Relaxed structures: MnPS3

Shear strain was applied to MnPS3 between [010] and [100]. The strain is the decrease of the right angle between them, in hundredths of a radian. Indices refer to the conventional cell of the ordered crystal (C2/m). Only the atoms relaxed in the strained cells.

MnPS3 (C2/m), +1.8% shear strain between [010] and [100], spin-polarized, relaxed in rev-vdW-DF2 (VASP):
{"group": "P-1", "cell": {"a": 5.953, "b": 5.994, "c": 6.696, "alpha": 72.82, "beta": 81.72, "gamma": 60.81}, "sites": [["Mn", "2i", 0.1643, 0.1651, 0.5], ["P", "2i", 0.4991, 0.4432, 0.6727], ["S", "2i", 0.1674, 0.4165, 0.7517], ["S", "2i", 0.1725, 0.9107, 0.2471], ["S", "2i", 0.4993, 0.252, 0.2499]]}

MnPS3 (C2/m), +3.6% shear strain between [010] and [100], spin-polarized, relaxed in rev-vdW-DF2 (VASP):
{"group": "P-1", "cell": {"a": 5.907, "b": 5.995, "c": 6.696, "alpha": 72.82, "beta": 81.92, "gamma": 61.59}, "sites": [["Mn", "2i", 0.1638, 0.162, 0.5], ["P", "2i", 0.4983, 0.4437, 0.6727], ["S", "2i", 0.165, 0.4161, 0.7511], ["S", "2i", 0.1752, 0.9081, 0.2465], ["S", "2i", 0.4984, 0.2523, 0.25]]}

MnPS3 (C2/m), +5.4% shear strain between [010] and [100], spin-polarized, relaxed in rev-vdW-DF2 (VASP):
{"group": "P-1", "cell": {"a": 5.86, "b": 5.996, "c": 6.696, "alpha": 72.82, "beta": 82.13, "gamma": 62.38}, "sites": [["Mn", "2i", 0.1636, 0.1594, 0.5001], ["P", "2i", 0.4975, 0.444, 0.6727], ["S", "2i", 0.1627, 0.4156, 0.7505], ["S", "2i", 0.1777, 0.9058, 0.2461], ["S", "2i", 0.4975, 0.2527, 0.2501]]}
